Computed properties of Ba2MgCaSe4 (P2/m)

Ba2MgCaSe4 was built from Ba2SrCaSe4 (P2/m) by replacing Sr by Mg.

Method
The geometry is from r2SCAN (our DFT code, 500 eV cutoff) under symmetry constraints. Single-point runs followed with the hybrid HSE06 (our DFT code). Values from PBEsol (our DFT code) follow a separate relaxation.

Computing times, on virtual CPUs of a shared AMD EPYC server
Method | k-points | One run
r2SCAN (our DFT code) | 4×6×4 | 61 s on 1 CPU
PBEsol (our DFT code) | 4×6×4 | 43 s on 1 CPU
r2SCAN+D3(BJ) (GPAW) | 4×6×4 | not given
MN15-L (VASP) | 4×6×4 | not given
HISS (our DFT code) | 2×3×2 | 55 s on 1 CPU
HSE06 (our DFT code) | 2×3×2 | 46 s on 1 CPU
One run is the wall time to compute the 8-atom cell from scratch, at fixed geometry with those k-points, plus any analysis of its bands, orbitals and charges, which differs between methods.

Structure
The crystal is monoclinic (P2/m). Its primitive cell in JSON:
{"lattice_angstrom": [[7.5668, 0.0, -0.0042], [0.0, 4.3635, 0.0], [-2.5246, 0.0, 7.1724]], "species": ["Ca", "Se", "Se", "Se", "Se", "Mg", "Ba", "Ba"], "fractional": [[0.5, 0.0, 0.5], [0.2293, 0.0, 0.7114], [0.7707, 0.0, 0.2886], [0.2538, 0.5, 0.2829], [0.7462, 0.5, 0.7171], [0.0, 0.5, 0.5], [0.0, 0.0, 0.0], [0.5, 0.5, 0.0]]}

Properties
Property | Method and value
Band gap (eV) | r2SCAN gives 2.20, HSE06 gives 2.63, PBEsol gives 1.63
Formation energy (eV/atom) | r2SCAN gives −2.047, PBEsol gives −1.788
Volume per atom (Å³) | r2SCAN gives 29.60, PBEsol gives 28.56
Mean static permittivity | r2SCAN gives 17.3, PBEsol gives 16.6
Bulk modulus (GPa) | PBEsol gives 47
Harmonic-mean electron mass (m_e) | r2SCAN gives 0.435

In r2SCAN the valence edge is mainly Se p; the conduction edge is mainly Ba d.

Stability
At 0 K, r2SCAN finds no imaginary vibration at the zone centre.